Relaxed structures: ZrTi2Nb2N5

Shear strain was applied to ZrTi2Nb2N5 between [0001] and [1-100]. The strain is the decrease of the right angle between them, in hundredths of a radian. Only the atoms relaxed in the strained cells.

ZrTi2Nb2N5 (R3m), +1.5% shear strain between [0001] and [1-100], relaxed in PBE (Quantum ESPRESSO):
{"group": "Cm", "cell": {"a": 5.362, "b": 3.096, "c": 12.834, "beta": 97.15}, "sites": [["N", "2a", 0.0011, 0.5, 0.5031], ["N", "2a", 0.1037, 0, 0.3141], ["N", "2a", 0.1995, 0.5, 0.0982], ["N", "2a", 0.2982, 0, 0.8939], ["N", "2a", 0.3972, 0.5, 0.6901], ["Nb", "2a", 0.097, 0.5, 0.7919], ["Nb", "2a", 0.4998, 0.5, 0.9973], ["Ti", "2a", 0.2, 0, 0.5977], ["Ti", "2a", 0.3018, 0.5, 0.4077], ["Zr", "2a", 0.4015, 0, 0.206]]}

ZrTi2Nb2N5 (R3m), +3% shear strain between [0001] and [1-100], relaxed in PBE (Quantum ESPRESSO):
{"group": "Cm", "cell": {"a": 5.363, "b": 3.096, "c": 12.808, "beta": 96.3}, "sites": [["N", "2a", 0.001, 0.5, 0.5031], ["N", "2a", 0.1027, 0, 0.3141], ["N", "2a", 0.1997, 0.5, 0.0982], ["N", "2a", 0.2984, 0, 0.8939], ["N", "2a", 0.3978, 0.5, 0.6901], ["Nb", "2a", 0.0007, 0, 0.9973], ["Nb", "2a", 0.0968, 0.5, 0.7918], ["Ti", "2a", 0.2007, 0, 0.5977], ["Ti", "2a", 0.3011, 0.5, 0.4077], ["Zr", "2a", 0.4011, 0, 0.206]]}

ZrTi2Nb2N5 (R3m), +4.5% shear strain between [0001] and [1-100], relaxed in PBE (Quantum ESPRESSO):
{"group": "Cm", "cell": {"a": 5.364, "b": 3.096, "c": 12.783, "beta": 95.45}, "sites": [["N", "2a", 0.001, 0.5, 0.5031], ["N", "2a", 0.1016, 0, 0.3141], ["N", "2a", 0.1999, 0.5, 0.0982], ["N", "2a", 0.2986, 0, 0.8939], ["N", "2a", 0.3983, 0.5, 0.6901], ["Nb", "2a", 0.0015, 0, 0.9974], ["Nb", "2a", 0.0966, 0.5, 0.7917], ["Ti", "2a", 0.2014, 0, 0.5977], ["Ti", "2a", 0.3003, 0.5, 0.4077], ["Zr", "2a", 0.4006, 0, 0.2061]]}
